Relaxed structures: GeSi7

In GeSi7, every Ge atom was replaced by C or Sn. Each began in the structure of GeSi7, and the atoms and the lattice relaxed within its symmetry.

GeSi7 (Pmm2), relaxed in PBEsol (our DFT code):
{"group": "Pmm2", "cell": {"a": 3.862, "b": 7.729, "c": 5.451}, "sites": [["Ge", "1b", 0, 0.5, 0.2498], ["Si", "1a", 0, 0, 0.2504], ["Si", "1c", 0.5, 0, 0.0022], ["Si", "1d", 0.5, 0.5, 0.9924], ["Si", "2g", 0, 0.2464, 0.5026], ["Si", "2h", 0.5, 0.248, 0.7501]]}

GeSi7 (Pmm2), relaxed in LDA (CP2K):
{"group": "Pmm2", "cell": {"a": 3.829, "b": 7.662, "c": 5.404}, "sites": [["Ge", "1b", 0, 0.5, 0.2496], ["Si", "1a", 0, 0, 0.2504], ["Si", "1c", 0.5, 0, 0.002], ["Si", "1d", 0.5, 0.5, 0.9933], ["Si", "2g", 0, 0.2468, 0.5022], ["Si", "2h", 0.5, 0.2483, 0.7501]]}

CSi7 (Pmm2), relaxed in PBEsol (our DFT code):
{"group": "Pmm2", "cell": {"a": 3.614, "b": 7.355, "c": 5.155}, "sites": [["C", "1b", 0, 0.5, 0.2561], ["Si", "1a", 0, 0, 0.2524], ["Si", "1c", 0.5, 0, 0.9724], ["Si", "1d", 0.5, 0.5, 0.0653], ["Si", "2g", 0, 0.287, 0.474], ["Si", "2h", 0.5, 0.272, 0.7529]]}

SnSi7 (Pmm2), relaxed in PBEsol (our DFT code):
{"group": "Pmm2", "cell": {"a": 3.932, "b": 7.88, "c": 5.565}, "sites": [["Si", "1a", 0, 0, 0.2512], ["Si", "1c", 0.5, 0, 0.0108], ["Si", "1d", 0.5, 0.5, 0.9624], ["Si", "2g", 0, 0.2324, 0.5123], ["Si", "2h", 0.5, 0.24, 0.7503], ["Sn", "1b", 0, 0.5, 0.2504]]}

SnSi7 (Pmm2), relaxed in LDA (CP2K):
{"group": "Pmm2", "cell": {"a": 3.898, "b": 7.808, "c": 5.511}, "sites": [["Si", "1a", 0, 0, 0.2514], ["Si", "1c", 0.5, 0, 0.0103], ["Si", "1d", 0.5, 0.5, 0.9651], ["Si", "2g", 0, 0.2335, 0.5114], ["Si", "2h", 0.5, 0.2406, 0.7503], ["Sn", "1b", 0, 0.5, 0.2498]]}

SnSi7 (Pmm2), held on the lattice of GeSi7, relaxed in PBEsol (our DFT code):
{"group": "Pmm2", "cell": {"a": 3.862, "b": 7.729, "c": 5.451}, "sites": [["Si", "1a", 0, 0, 0.2499], ["Si", "1c", 0.5, 0, 0.0113], ["Si", "1d", 0.5, 0.5, 0.9611], ["Si", "2g", 0, 0.2319, 0.5129], ["Si", "2h", 0.5, 0.2395, 0.7503], ["Sn", "1b", 0, 0.5, 0.2513]]}
